Relaxed structures: Sn2Si4C3Ge3

One point defect at a time was put into Sn2Si4C3Ge3: Si vacancy (site 3 of 4); Ge vacancy (site 2 of 3); Si-on-Sn antisite (next to 1 C). The perfect cell has 24 atoms. Its lattice was held, and the atoms relaxed.

Sn2Si4C3Ge3 (Pm), relaxed in r2SCAN:
{"group": "Pm", "cell": {"a": 6.665, "b": 3.238, "c": 9.282, "beta": 93.61}, "sites": [["C", "1a", 0.0223, 0, 0.0609], ["C", "1a", 0.3474, 0, 0.6162], ["C", "1b", 0.1652, 0.5, 0.3417], ["Ge", "1a", 0.649, 0, 0.3381], ["Ge", "1b", 0.417, 0.5, 0.9453], ["Ge", "1b", 0.8224, 0.5, 0.6647], ["Si", "1a", 0.2972, 0, 0.4185], ["Si", "1b", 0.135, 0.5, 0.1308], ["Si", "1b", 0.4635, 0.5, 0.6852], ["Si", "1b", 0.8939, 0.5, 0.4174], ["Sn", "1a", 0.086, 0, 0.8138], ["Sn", "1a", 0.701, 0, 0.0674]]}

Sn2Si4C3Ge3 (Pm), relaxed in PBEsol:
{"group": "Pm", "cell": {"a": 6.712, "b": 3.203, "c": 9.206, "beta": 92.87}, "sites": [["C", "1a", 0.0236, 0, 0.0593], ["C", "1a", 0.3427, 0, 0.6165], ["C", "1b", 0.1658, 0.5, 0.3402], ["Ge", "1a", 0.6468, 0, 0.3416], ["Ge", "1b", 0.4181, 0.5, 0.9471], ["Ge", "1b", 0.8185, 0.5, 0.6666], ["Si", "1a", 0.2936, 0, 0.4174], ["Si", "1b", 0.1365, 0.5, 0.1296], ["Si", "1b", 0.4611, 0.5, 0.6842], ["Si", "1b", 0.899, 0.5, 0.418], ["Sn", "1a", 0.0896, 0, 0.8123], ["Sn", "1a", 0.7048, 0, 0.0673]]}

Sn2Si4C3Ge3 (Pm), relaxed in r2SCAN+rVV10:
{"group": "Pm", "cell": {"a": 6.648, "b": 3.231, "c": 9.245, "beta": 93.52}, "sites": [["C", "1a", 0.023, 0, 0.0599], ["C", "1a", 0.3455, 0, 0.6172], ["C", "1b", 0.1649, 0.5, 0.3415], ["Ge", "1a", 0.6479, 0, 0.3382], ["Ge", "1b", 0.4182, 0.5, 0.9461], ["Ge", "1b", 0.822, 0.5, 0.6653], ["Si", "1a", 0.2967, 0, 0.4186], ["Si", "1b", 0.1366, 0.5, 0.1302], ["Si", "1b", 0.4636, 0.5, 0.6857], ["Si", "1b", 0.8935, 0.5, 0.4175], ["Sn", "1a", 0.0864, 0, 0.8129], ["Sn", "1a", 0.7017, 0, 0.0671]]}

A neutral Si vacancy (site 3 of 4) in Sn2Si4C3Ge3 (Pm), 24-atom cell, relaxed in r2SCAN:
23
Lattice="0 -6.4752 0 6.662 0 -0.2104 -0.2918 3.2376 9.2773" pbc="T T T"
Sn 4.639 -3.238 0.264
C 0.179 -3.238 0.444
C -0.013 0 0.648
Si 0.881 -4.871 1.091
Si 0.881 -1.604 1.091
Sn 4.659 0 1.706
Ge 4.444 -3.238 2.864
C 1.162 -4.794 2.991
C 1.162 -1.681 2.991
Si 6.064 -5.007 3.543
Si 6.064 -1.468 3.543
Ge 2.134 0 3.61
Si 2.051 -3.238 3.657
C 2.33 -3.238 5.462
C 2.304 0 5.542
Ge 5.376 -1.331 5.882
Ge 5.376 1.331 5.882
Si 2.956 -1.658 6.191
Si 2.956 1.658 6.191
Sn 0.035 -3.238 7.627
Sn 0.708 0 7.593
Ge 2.617 -1.943 8.662
Ge 2.617 1.943 8.662

A neutral Si vacancy (site 3 of 4) in Sn2Si4C3Ge3 (Pm), 24-atom cell, relaxed in PBEsol:
23
Lattice="0 -6.4065 0 6.7095 0 -0.1656 -0.2338 3.2033 9.2026" pbc="T T T"
Sn 4.725 -3.203 0.327
C 0.208 -3.203 0.428
C 0.033 0 0.598
Si 0.933 -4.823 1.072
Si 0.933 -1.583 1.072
Sn 4.731 0 1.596
C 1.206 -4.756 2.969
Ge 4.514 -3.203 2.953
C 1.206 -1.651 2.969
Si 6.158 -5.029 3.535
Si 6.158 -1.377 3.535
Ge 2.23 0 3.594
Si 2.056 -3.203 3.662
C 2.27 -3.203 5.491
C 2.285 0 5.567
Ge 5.394 -1.348 5.853
Ge 5.394 1.348 5.853
Si 2.974 -1.639 6.204
Si 2.974 1.639 6.204
Sn 0.156 -3.203 7.487
Sn 0.696 0 7.475
Ge 2.714 -1.91 8.668
Ge 2.714 1.91 8.668

A neutral Si vacancy (site 3 of 4) in Sn2Si4C3Ge3 (Pm), 24-atom cell, relaxed in r2SCAN+rVV10:
23
Lattice="0 -6.4629 0 6.6449 0 -0.2041 -0.2834 3.2315 9.2411" pbc="T T T"
Sn 4.637 -3.231 0.268
C 0.187 -3.231 0.432
C -0.009 0 0.633
Si 0.892 -4.864 1.08
Si 0.892 -1.599 1.08
Sn 4.644 0 1.685
Ge 4.436 -3.231 2.868
C 1.165 -4.788 2.978
C 1.165 -1.675 2.978
Si 6.053 -5.008 3.532
Si 6.053 -1.455 3.532
Si 2.044 -3.231 3.648
Ge 2.151 0 3.596
C 2.301 -3.231 5.459
C 2.28 0 5.542
Ge 5.358 -1.338 5.862
Ge 5.358 1.338 5.862
Si 2.947 -1.655 6.183
Si 2.947 1.655 6.183
Sn 0.702 0 7.543
Sn 0.052 -3.231 7.577
Ge 2.627 -1.939 8.648
Ge 2.627 1.939 8.648

A neutral Ge vacancy (site 2 of 3) in Sn2Si4C3Ge3 (Pm), 24-atom cell, relaxed in r2SCAN:
23
Lattice="0 -6.4752 0 6.662 0 -0.2104 -0.2918 3.2376 9.2773" pbc="T T T"
C 0.233 -3.233 0.4
C 0.233 -0.005 0.4
Sn 4.743 -3.233 0.544
Sn 4.743 -0.005 0.544
Si 0.948 -4.856 1.079
Si 0.96 -1.619 1.111
C 1.054 -4.856 3.056
Ge 4.25 -3.361 3.095
C 0.995 -1.619 3.119
Ge 4.25 0.123 3.095
Si 5.833 -1.619 3.717
Si 1.832 -3.247 3.838
Si 1.832 0.01 3.838
Si 6.053 -4.856 4.009
C 1.978 -3.256 5.732
C 1.978 0.019 5.732
Ge 5.16 -1.619 6.027
Si 2.977 1.619 6.274
Si 2.712 -1.619 6.351
Sn 0.055 -3.47 7.214
Sn 0.055 0.233 7.214
Ge 2.631 -1.619 8.795
Ge 2.647 1.619 8.758

A neutral Ge vacancy (site 2 of 3) in Sn2Si4C3Ge3 (Pm), 24-atom cell, relaxed in PBEsol:
23
Lattice="0 -6.4065 0 6.7095 0 -0.1656 -0.2338 3.2033 9.2026" pbc="T T T"
C 0.244 -3.2 0.387
C 0.244 -0.003 0.387
Sn 4.796 -3.196 0.587
Sn 4.796 -0.008 0.587
Si 0.962 -4.805 1.078
Si 0.981 -1.602 1.095
C 1.077 -4.805 3.026
C 1.018 -1.602 3.074
Ge 4.278 -3.354 3.155
Ge 4.278 0.151 3.155
Si 5.931 -1.602 3.733
Si 1.834 -3.208 3.802
Si 1.834 0.005 3.802
Si 6.175 -4.805 4.069
C 2.005 -3.222 5.687
C 2.005 0.019 5.687
Ge 5.221 -1.602 6.03
Si 3.042 1.602 6.164
Si 2.761 -1.602 6.297
Sn 0.136 -3.412 7.19
Sn 0.136 0.209 7.19
Ge 2.703 -1.602 8.735
Ge 2.733 1.602 8.661

A neutral Ge vacancy (site 2 of 3) in Sn2Si4C3Ge3 (Pm), 24-atom cell, relaxed in r2SCAN+rVV10:
23
Lattice="0 -6.4629 0 6.6449 0 -0.2041 -0.2834 3.2315 9.2411" pbc="T T T"
C 0.241 -3.227 0.39
C 0.241 -0.004 0.39
Sn 4.738 -3.225 0.543
Sn 4.738 -0.006 0.543
Si 0.954 -4.847 1.076
Si 0.969 -1.616 1.103
C 1.048 -4.847 3.047
Ge 4.234 -3.357 3.087
C 0.991 -1.616 3.105
Ge 4.234 0.125 3.087
Si 5.817 -1.616 3.71
Si 1.826 -3.241 3.825
Si 1.826 0.009 3.825
Si 6.032 -4.847 4.011
C 1.97 -3.25 5.718
C 1.97 0.019 5.718
Ge 5.148 -1.616 6.016
Si 2.988 1.616 6.24
Si 2.708 -1.616 6.331
Sn 0.059 -3.465 7.187
Sn 0.059 0.233 7.187
Ge 2.656 1.616 8.718
Ge 2.637 -1.616 8.767

A neutral Si-on-Sn antisite (next to 1 C) in Sn2Si4C3Ge3 (Pm), 24-atom cell, relaxed in r2SCAN:
24
Lattice="0 -6.4752 0 6.662 0 -0.2104 -0.2918 3.2376 9.2773" pbc="T T T"
C 6.616 0 0.378
Sn 4.612 -3.238 0.456
Si 4.773 0 0.53
C 0.122 -3.238 0.595
Si 0.817 -4.885 1.192
Si 0.817 -1.59 1.192
Ge 4.197 0 2.798
Ge 4.232 -3.238 3.014
C 0.986 -4.87 3.138
C 0.986 -1.606 3.138
Si 5.812 -4.913 3.651
Si 5.812 -1.562 3.651
Si 1.843 -3.238 3.811
Si 1.867 0 3.82
C 2.12 -3.238 5.638
C 2.17 0 5.646
Ge 5.274 -1.396 5.964
Ge 5.274 1.396 5.964
Si 2.888 -1.635 6.282
Si 2.888 1.635 6.282
Sn 0.209 -3.238 7.433
Sn 0.526 0 7.648
Ge 2.616 -1.863 8.759
Ge 2.616 1.863 8.759

A neutral Si-on-Sn antisite (next to 1 C) in Sn2Si4C3Ge3 (Pm), 24-atom cell, relaxed in PBEsol:
24
Lattice="0 -6.4065 0 6.7095 0 -0.1656 -0.2338 3.2033 9.2026" pbc="T T T"
Sn 4.674 -3.203 0.457
Si 4.851 0 0.505
C 0.13 -3.203 0.599
C -0.014 0 0.584
Si 0.842 -4.831 1.185
Si 0.842 -1.576 1.185
Ge 4.197 0 2.758
Ge 4.28 -3.203 3.041
C 1.018 -4.819 3.114
C 1.018 -1.587 3.114
Si 5.914 -4.919 3.678
Si 5.914 -1.488 3.678
Si 1.862 -3.203 3.786
Si 1.887 0 3.794
C 2.131 -3.203 5.612
C 2.212 0 5.609
Ge 5.323 -1.361 5.994
Ge 5.323 1.361 5.994
Si 2.928 -1.621 6.244
Si 2.928 1.621 6.244
Sn 0.28 -3.203 7.371
Sn 0.627 0 7.603
Ge 2.678 -1.855 8.713
Ge 2.678 1.855 8.713

A neutral Si-on-Sn antisite (next to 1 C) in Sn2Si4C3Ge3 (Pm), 24-atom cell, relaxed in r2SCAN+rVV10:
24
Lattice="0 -6.4629 0 6.6449 0 -0.2041 -0.2834 3.2315 9.2411" pbc="T T T"
C 6.604 0 0.367
Sn 4.606 -3.231 0.453
Si 4.76 0 0.529
C 0.128 -3.231 0.581
Si 0.827 -4.876 1.18
Si 0.827 -1.587 1.18
Ge 4.187 0 2.795
Ge 4.22 -3.231 3.005
C 0.986 -4.861 3.124
C 0.986 -1.602 3.124
Si 5.798 -4.901 3.643
Si 5.798 -1.562 3.643
Si 1.84 -3.231 3.797
Si 1.866 0 3.807
C 2.109 -3.231 5.626
C 2.161 0 5.638
Ge 5.265 -1.408 5.953
Ge 5.265 1.408 5.953
Si 2.886 -1.633 6.268
Si 2.886 1.633 6.268
Sn 0.214 -3.231 7.404
Sn 0.522 0 7.598
Ge 2.619 -1.856 8.735
Ge 2.619 1.856 8.735
